Computed properties of BaCaPb2O6 (P4/mmm)

This crystal was built from BaCaSn2O6 (P4/mmm; itself made from BaSnO3 by substitution) by replacing Sn by Pb.

How was it computed?
The geometry is from PBEsol (VASP, 520 eV cutoff) under symmetry constraints. Values from the machine-learned potential MACE-MPA-0 follow a separate relaxation.

Computing times, on virtual CPUs of a shared server
Method | k-points | One run
PBEsol (VASP) | 8×8×4 | 4.3 min on 1 CPU
r2SCAN (VASP) | 8×8×4 | 3.9 min on 2 CPUs
MACE-MPA-0 | n/a | under 1 s on 1 CPU
One run is the wall time to compute the 10-atom cell from scratch, at fixed geometry with those k-points, plus any analysis of its bands, orbitals and charges, which differs between methods.

A machine-learned potential finds that this structure, once disturbed, distorts and gains at least 135 meV per atom. The density of states is a broadened average over interpolated bands, and can be 20% or more from the value at the Fermi level itself. The orbitals' densities at the program's own Fermi level add up to more than the PBEsol density of states. Two such values in three are over 10% too low, and some by half.

Where are the atoms?
The crystal is tetragonal (P4/mmm). Its primitive cell in POSCAR format:
BaCaPb2O6
1.0
4.2444 0 0
0 4.2444 0
0 0 8.4794
O Ca Pb Ba
6 1 2 1
Direct
0 0 0.5
0 0.5 0.7368
0.5 0 0.7368
0 0 0
0 0.5 0.2632
0.5 0 0.2632
0.5 0.5 0.5
0 0 0.7461
0 0 0.2539
0.5 0.5 0

What does the calculation predict?
Property | Method and value
Formation energy (eV/atom) | PBEsol gives −1.657, MACE-MPA-0 gives −1.724
Volume per atom (Å³) | PBEsol gives 15.28, MACE-MPA-0 gives 15.82
Density of states at E_F (states/eV per atom) | PBEsol gives 0.10

It has no band gap in PBEsol, and the states at the Fermi level are mainly O p.

What is known of its stability?
At 0 K, MACE-MPA-0 finds it unstable, with imaginary vibration at the zone centre (down to 163i cm⁻¹).